Orthorhombic Mn2IrSi2 from first principles

The starting structure is that of Mo2IrB2 (Pnnm), with Mo replaced by Mn, and B replaced by Si.

Method
VASP relaxed the atoms and the lattice in PBE, with PBE PAW potentials (Si, Mn_pv, Ir), a 520 eV cutoff, Gaussian smearing of 0.1 eV and 4×3×8 k-points along the computed cell's own vectors. The spins are collinear and spin–orbit coupling is left out, so no moment has an orbital part. An atom's moment is the part within a sphere round it, so the atoms' moments needn't add up to the cell's. In a test, such moments on V to Ni lay typically 0.2 to 0.4 μB from measured ordered moments. In a test, a search of spin orders like the one below ended with antiparallel spins for three in four known antiferromagnets, and with parallel ones for seven in eight ferromagnets.

Computing times, on virtual CPUs of a shared server
Method | k-points | Work | Runs | Total CPU time
PBE (VASP) | 4×3×8 | 1 cell of 20 atoms, relaxed | 7 | 4.1 h
A total includes any relaxation, mostly from another method's geometry, and further runs for band edges, spin states, other properties or references, whose cells and meshes can differ.

The PBE formation energy is against the pure elements, each relaxed by the same method, and has no fitted corrections. In a test on known compounds, such values lay typically 0.05 eV per atom from measured enthalpies, and over 0.18 in one case of ten. It doesn't show whether the crystal is stable against other compounds.

Results
Property | Method and value
Net spin moment of the 20-atom cell | PBE gives 21.17 μB
Formation energy | PBE gives −0.249 eV/atom
Volume | PBE gives 13.56 Å³ per atom

In PBE the state given has parallel spins, and no gap or one of under 0.1 eV. Its spins started with sizes of 4 μB on Mn. The crystal was first relaxed from a start with parallel spins, and two other patterns of signs were then tried at that geometry. The first state is the one given. The nearest other had antiparallel spins that cancel, and lay 52 meV per atom of Mn above it. An order that wasn't tried may lie lower. The relaxation kept the symmetry of the atoms and their starting spins. Any distortions of under 0.02 Å were then averaged out.

Structure
The crystal is orthorhombic (Pnnm). Its 20-atom cell in POSCAR format:
Mn2IrSi2
1.0
7.5955 0 0
0 10.5319 0
0 0 3.3892
Si Mn Ir
8 8 4
Direct
0.1403 0.242 0.5
0.6424 0.0356 0
0.3576 0.9644 0
0.3597 0.742 0
0.1424 0.4644 0.5
0.6403 0.258 0
0.8597 0.758 0.5
0.8576 0.5356 0.5
0.4476 0.1417 0.5
0.0524 0.6417 0
0.6672 0.647 0
0.8328 0.147 0.5
0.1672 0.853 0.5
0.3328 0.353 0
0.5524 0.8583 0.5
0.9476 0.3583 0
0.6181 0.4057 0.5
0.1181 0.0943 0
0.8819 0.9057 0
0.3819 0.5943 0.5

Spin moments in μB, in the same order of atoms:
PBE: −0.08 −0.07 −0.07 −0.08 −0.07 −0.08 −0.08 −0.07 2.37 2.37 2.98 2.98 2.98 2.98 2.37 2.37 0.13 0.13 0.13 0.13